WHfSiGe3 (C2)

WHfSiGe3 was built from WTiSiGe3 (C2; itself made from TiGe2 by substitution) by replacing Ti by Hf.

We optimised the atoms and lattice with plane-wave r2SCAN in VASP, keeping the symmetry. We then ran RPA@r2SCAN (VASP) on the result. For comparison we relaxed it with PBEsol (GPAW) and the machine-learned potential PET-OMat-S.

Computing times, on virtual CPUs of a shared Intel Xeon server
Method | k-points | One run
r2SCAN (VASP) | 9×9×8 | not given
r2SCAN (GPAW) | 9×9×8 | 3.1 min on 8 CPUs
PBEsol (GPAW) | 9×9×8 | 3.5 min on 2 CPUs
MS0 (VASP) | 9×9×8 | not given
r2SCAN+rVV10 (VASP) | 9×9×8 | not given
RPA@r2SCAN (VASP) | n/a | not given
PET-OMat-S | n/a | under 1 s on 1 CPU
One run is the wall time to compute the 6-atom cell from scratch, at fixed geometry with those k-points, plus any analysis of its bands, orbitals and charges, which differs between methods. The RPA's time for a cell covers about twenty starts of its program, on the primitive cell and several k-meshes, which count as one run.

The RPA's numerical error is about 5 meV per atom in a crystal with a clear gap and 15 in one without, or at times three times that, so it doesn't resolve smaller differences. The density of states is a broadened average over interpolated bands, and can be 20% or more from the value at the Fermi level itself.

data_WHfSiGe3
_symmetry_space_group_name_H-M 'C2'
_symmetry_Int_Tables_number 5
_cell_length_a 4.933
_cell_length_b 8.947
_cell_length_c 5.007
_cell_angle_alpha 90
_cell_angle_beta 119.48
_cell_angle_gamma 90
loop_
_atom_site_label
_atom_site_fract_x
_atom_site_fract_y
_atom_site_fract_z
Si1 0 0.8506 0
Hf1 0 0.4987 0
Ge1 0 0.5976 0.5
Ge2 0 0.151 0
Ge3 0 0.8983 0.5
W1 0 0.254 0.5

Method | Formation energy (eV/atom) | Volume per atom (Å³) | Bulk modulus (GPa) | Density of states at E_F (states/eV per atom)
r2SCAN | −0.133 | 16.03 | n/a | 0.22
PBEsol | −0.270 | 15.71 | n/a | 0.37
RPA@r2SCAN | −0.141 | n/a | n/a | n/a
PET-OMat-S | −0.181 | 16.12 | 147 | n/a

It has no band gap in r2SCAN, and the states at the Fermi level are mainly W d and Hf d.

At 0 K, PET-OMat-S finds no imaginary vibration in a supercell of 48 atoms.